Relaxed structures: SrCuIn3

In SrCuIn3, every Cu atom was replaced by Zn, Au or Hg. Each began in the structure of SrCuIn3, and the atoms and the lattice relaxed within its symmetry.

SrCuIn3 (I4mm), relaxed in r2SCAN:
{"group": "I4mm", "cell": {"a": 4.578, "c": 11.868}, "sites": [["Cu", "2a", 0, 0, 0.6158], ["In", "2a", 0, 0, 0.3987], ["In", "4b", 0, 0.5, 0.2333], ["Sr", "2a", 0, 0, 0.9993]]}

SrCuIn3 (I4mm), relaxed in PBEsol:
{"group": "I4mm", "cell": {"a": 4.531, "c": 11.783}, "sites": [["Cu", "2a", 0, 0, 0.6155], ["In", "2a", 0, 0, 0.3992], ["In", "4b", 0, 0.5, 0.2331], ["Sr", "2a", 0, 0, 0.9994]]}

SrCuIn3 (I4mm), relaxed in r2SCAN+D3(BJ)+SOC:
{"group": "I4mm", "cell": {"a": 4.528, "c": 11.849}, "sites": [["Cu", "2a", 0, 0, 0.6147], ["In", "2a", 0, 0, 0.3988], ["In", "4b", 0, 0.5, 0.2336], ["Sr", "2a", 0, 0, 0.9997]]}

SrCuIn3 (I4mm), relaxed in HSE06:
{"group": "I4mm", "cell": {"a": 4.585, "c": 12.014}, "sites": [["Cu", "2a", 0, 0, 0.6141], ["In", "2a", 0, 0, 0.3971], ["In", "4b", 0, 0.5, 0.2339], ["Sr", "2a", 0, 0, 0.0012]]}

SrCuIn3 (I4mm), relaxed in HSEsol:
{"group": "I4mm", "cell": {"a": 4.522, "c": 11.839}, "sites": [["Cu", "2a", 0, 0, 0.6145], ["In", "2a", 0, 0, 0.3974], ["In", "4b", 0, 0.5, 0.2338], ["Sr", "2a", 0, 0, 0.0008]]}

SrZnIn3 (I4mm), relaxed in r2SCAN:
{"group": "I4mm", "cell": {"a": 4.629, "c": 12.095}, "sites": [["In", "2a", 0, 0, 0.3931], ["In", "4b", 0, 0.5, 0.2379], ["Sr", "2a", 0, 0, 0.0015], ["Zn", "2a", 0, 0, 0.61]]}

SrZnIn3 (I4mm), relaxed in PBEsol:
{"group": "I4mm", "cell": {"a": 4.586, "c": 11.991}, "sites": [["In", "2a", 0, 0, 0.3936], ["In", "4b", 0, 0.5, 0.2377], ["Sr", "2a", 0, 0, 0.0014], ["Zn", "2a", 0, 0, 0.61]]}

SrZnIn3 (I4mm), relaxed in r2SCAN+D3(BJ)+SOC:
{"group": "I4mm", "cell": {"a": 4.588, "c": 12.026}, "sites": [["In", "2a", 0, 0, 0.3934], ["In", "4b", 0, 0.5, 0.2379], ["Sr", "2a", 0, 0, 0.0013], ["Zn", "2a", 0, 0, 0.6098]]}

SrZnIn3 (I4mm), relaxed in HSE06:
{"group": "I4mm", "cell": {"a": 4.648, "c": 12.186}, "sites": [["In", "2a", 0, 0, 0.3924], ["In", "4b", 0, 0.5, 0.2388], ["Sr", "2a", 0, 0, 0.0015], ["Zn", "2a", 0, 0, 0.6089]]}

SrZnIn3 (I4mm), relaxed in HSEsol:
{"group": "I4mm", "cell": {"a": 4.575, "c": 12.033}, "sites": [["In", "2a", 0, 0, 0.3927], ["In", "4b", 0, 0.5, 0.2385], ["Sr", "2a", 0, 0, 0.0017], ["Zn", "2a", 0, 0, 0.6088]]}

SrAuIn3 (I4mm), relaxed in r2SCAN:
{"group": "I4mm", "cell": {"a": 4.606, "c": 12.44}, "sites": [["Au", "2a", 0, 0, 0.6075], ["In", "2a", 0, 0, 0.3912], ["In", "4b", 0, 0.5, 0.2388], ["Sr", "2a", 0, 0, 0.0041]]}

SrAuIn3 (I4mm), relaxed in PBEsol:
{"group": "I4mm", "cell": {"a": 4.554, "c": 12.412}, "sites": [["Au", "2a", 0, 0, 0.6067], ["In", "2a", 0, 0, 0.3917], ["In", "4b", 0, 0.5, 0.2387], ["Sr", "2a", 0, 0, 0.0046]]}

SrAuIn3 (I4mm), relaxed in r2SCAN+D3(BJ)+SOC:
{"group": "I4mm", "cell": {"a": 4.552, "c": 12.411}, "sites": [["Au", "2a", 0, 0, 0.6068], ["In", "2a", 0, 0, 0.3916], ["In", "4b", 0, 0.5, 0.2388], ["Sr", "2a", 0, 0, 0.0044]]}

SrAuIn3 (I4mm), relaxed in HSE06:
{"group": "I4mm", "cell": {"a": 4.537, "c": 12.867}, "sites": [["Au", "2a", 0, 0, 0.6031], ["In", "2a", 0, 0, 0.3914], ["In", "4b", 0, 0.5, 0.239], ["Sr", "2a", 0, 0, 0.0078]]}

SrAuIn3 (I4mm), relaxed in HSEsol:
{"group": "I4mm", "cell": {"a": 4.481, "c": 12.689}, "sites": [["Au", "2a", 0, 0, 0.6034], ["In", "2a", 0, 0, 0.3913], ["In", "4b", 0, 0.5, 0.2391], ["Sr", "2a", 0, 0, 0.0073]]}

SrHgIn3 (I4mm), relaxed in r2SCAN:
{"group": "I4mm", "cell": {"a": 4.709, "c": 12.6}, "sites": [["Hg", "2a", 0, 0, 0.6047], ["In", "2a", 0, 0, 0.3859], ["In", "4b", 0, 0.5, 0.2434], ["Sr", "2a", 0, 0, 0.0029]]}

SrHgIn3 (I4mm), relaxed in PBEsol:
{"group": "I4mm", "cell": {"a": 4.663, "c": 12.522}, "sites": [["Hg", "2a", 0, 0, 0.6047], ["In", "2a", 0, 0, 0.3866], ["In", "4b", 0, 0.5, 0.2433], ["Sr", "2a", 0, 0, 0.0024]]}

SrHgIn3 (I4mm), relaxed in r2SCAN+D3(BJ)+SOC:
{"group": "I4mm", "cell": {"a": 4.661, "c": 12.492}, "sites": [["Hg", "2a", 0, 0, 0.605], ["In", "2a", 0, 0, 0.3866], ["In", "4b", 0, 0.5, 0.2432], ["Sr", "2a", 0, 0, 0.0023]]}

SrHgIn3 (I4mm), relaxed in HSE06:
{"group": "I4mm", "cell": {"a": 4.731, "c": 12.594}, "sites": [["Hg", "2a", 0, 0, 0.605], ["In", "2a", 0, 0, 0.3863], ["In", "4b", 0, 0.5, 0.2438], ["Sr", "2a", 0, 0, 0.0013]]}

SrHgIn3 (I4mm), relaxed in HSEsol:
{"group": "I4mm", "cell": {"a": 4.659, "c": 12.433}, "sites": [["Hg", "2a", 0, 0, 0.6053], ["In", "2a", 0, 0, 0.3867], ["In", "4b", 0, 0.5, 0.2437], ["Sr", "2a", 0, 0, 0.0009]]}

SrHgIn3 (I4mm), held on the lattice of SrCuIn3, relaxed in r2SCAN (doubtful):
{"group": "I4mm", "cell": {"a": 4.576, "c": 11.871}, "sites": [["Hg", "2a", 0, 0, 0.607], ["In", "2a", 0, 0, 0.3864], ["In", "4b", 0, 0.5, 0.244], ["Sr", "2a", 0, 0, 0.9989]]}

SrHgIn3 (I4mm), held on the lattice of SrCuIn3, relaxed in PBEsol:
{"group": "I4mm", "cell": {"a": 4.531, "c": 11.783}, "sites": [["Hg", "2a", 0, 0, 0.607], ["In", "2a", 0, 0, 0.3868], ["In", "4b", 0, 0.5, 0.2441], ["Sr", "2a", 0, 0, 0.9983]]}

SrHgIn3 (I4mm), held on the lattice of SrCuIn3, relaxed in r2SCAN+D3(BJ)+SOC:
{"group": "I4mm", "cell": {"a": 4.528, "c": 11.85}, "sites": [["Hg", "2a", 0, 0, 0.6067], ["In", "2a", 0, 0, 0.3871], ["In", "4b", 0, 0.5, 0.2438], ["Sr", "2a", 0, 0, 0.9989]]}

SrHgIn3 (I4mm), held on the lattice of SrCuIn3, relaxed in HSE06:
{"group": "I4mm", "cell": {"a": 4.584, "c": 12.013}, "sites": [["Hg", "2a", 0, 0, 0.6064], ["In", "2a", 0, 0, 0.3872], ["In", "4b", 0, 0.5, 0.2442], ["Sr", "2a", 0, 0, 0.9983]]}

SrHgIn3 (I4mm), held on the lattice of SrCuIn3, relaxed in HSEsol:
{"group": "I4mm", "cell": {"a": 4.523, "c": 11.834}, "sites": [["Hg", "2a", 0, 0, 0.6069], ["In", "2a", 0, 0, 0.3874], ["In", "4b", 0, 0.5, 0.2442], ["Sr", "2a", 0, 0, 0.9976]]}
